Relaxed structures: Nb5Ag2

Biaxial strain was applied to Nb5Ag2 in the (110) plane. Positive strain is tensile. The atoms and the rest of the lattice relaxed, so that the only stress is the imposed one.

Nb5Ag2 (I4/mmm), -2.4% biaxial strain in the (110) plane, relaxed in r2SCAN (VASP):
{"group": "Fmmm", "cell": {"a": 4.639, "b": 4.867, "c": 21.573}, "sites": [["Ag", "8i", 0, 0, 0.2831], ["Nb", "4a", 0, 0, 0], ["Nb", "8i", 0, 0, 0.1419], ["Nb", "8i", 0, 0, 0.425]]}

Nb5Ag2 (I4/mmm), -2.4% biaxial strain in the (110) plane, relaxed in PBEsol (VASP):
{"group": "Fmmm", "cell": {"a": 4.595, "b": 4.82, "c": 21.34}, "sites": [["Ag", "8i", 0, 0, 0.283], ["Nb", "4a", 0, 0, 0], ["Nb", "8i", 0, 0, 0.1424], ["Nb", "8i", 0, 0, 0.4249]]}

Nb5Ag2 (I4/mmm), -1.2% biaxial strain in the (110) plane, relaxed in r2SCAN (VASP):
{"group": "Fmmm", "cell": {"a": 4.696, "b": 4.811, "c": 21.838}, "sites": [["Ag", "8i", 0, 0, 0.2833], ["Nb", "4a", 0, 0, 0], ["Nb", "8i", 0, 0, 0.1414], ["Nb", "8i", 0, 0, 0.4252]]}

Nb5Ag2 (I4/mmm), -1.2% biaxial strain in the (110) plane, relaxed in PBEsol (VASP):
{"group": "Fmmm", "cell": {"a": 4.652, "b": 4.765, "c": 21.602}, "sites": [["Ag", "8i", 0, 0, 0.2832], ["Nb", "4a", 0, 0, 0], ["Nb", "8i", 0, 0, 0.142], ["Nb", "8i", 0, 0, 0.4251]]}

Nb5Ag2 (I4/mmm), +1.2% biaxial strain in the (110) plane, relaxed in r2SCAN (VASP):
{"group": "Fmmm", "cell": {"a": 4.693, "b": 4.81, "c": 22.369}, "sites": [["Ag", "8i", 0, 0, 0.284], ["Nb", "4a", 0, 0, 0], ["Nb", "8i", 0, 0, 0.1404], ["Nb", "8i", 0, 0, 0.4257]]}

Nb5Ag2 (I4/mmm), +1.2% biaxial strain in the (110) plane, relaxed in PBEsol (VASP):
{"group": "Fmmm", "cell": {"a": 4.649, "b": 4.765, "c": 22.127}, "sites": [["Ag", "8i", 0, 0, 0.2839], ["Nb", "4a", 0, 0, 0], ["Nb", "8i", 0, 0, 0.1411], ["Nb", "8i", 0, 0, 0.4255]]}

Nb5Ag2 (I4/mmm), +2.4% biaxial strain in the (110) plane, relaxed in r2SCAN (VASP):
{"group": "Fmmm", "cell": {"a": 4.629, "b": 4.867, "c": 22.634}, "sites": [["Ag", "8i", 0, 0, 0.2845], ["Nb", "4a", 0, 0, 0], ["Nb", "8i", 0, 0, 0.1398], ["Nb", "8i", 0, 0, 0.4261]]}

Nb5Ag2 (I4/mmm), +2.4% biaxial strain in the (110) plane, relaxed in PBEsol (VASP):
{"group": "Fmmm", "cell": {"a": 4.59, "b": 4.821, "c": 22.389}, "sites": [["Ag", "8i", 0, 0, 0.2843], ["Nb", "4a", 0, 0, 0], ["Nb", "8i", 0, 0, 0.1406], ["Nb", "8i", 0, 0, 0.4259]]}

Nb5Ag2 (I4/mmm), +2.4% biaxial strain in the (110) plane, other dimensions held, relaxed in r2SCAN (VASP):
{"group": "Fmmm", "cell": {"a": 4.753, "b": 4.867, "c": 22.634}, "sites": [["Ag", "8i", 0, 0, 0.2846], ["Nb", "4a", 0, 0, 0], ["Nb", "8i", 0, 0, 0.1392], ["Nb", "8i", 0, 0, 0.4259]]}

Nb5Ag2 (I4/mmm), +2.4% biaxial strain in the (110) plane, other dimensions held, relaxed in PBEsol (VASP):
{"group": "Fmmm", "cell": {"a": 4.708, "b": 4.821, "c": 22.389}, "sites": [["Ag", "8i", 0, 0, 0.2157], ["Nb", "4b", 0, 0, 0.5], ["Nb", "8i", 0, 0, 0.0743], ["Nb", "8i", 0, 0, 0.3599]]}
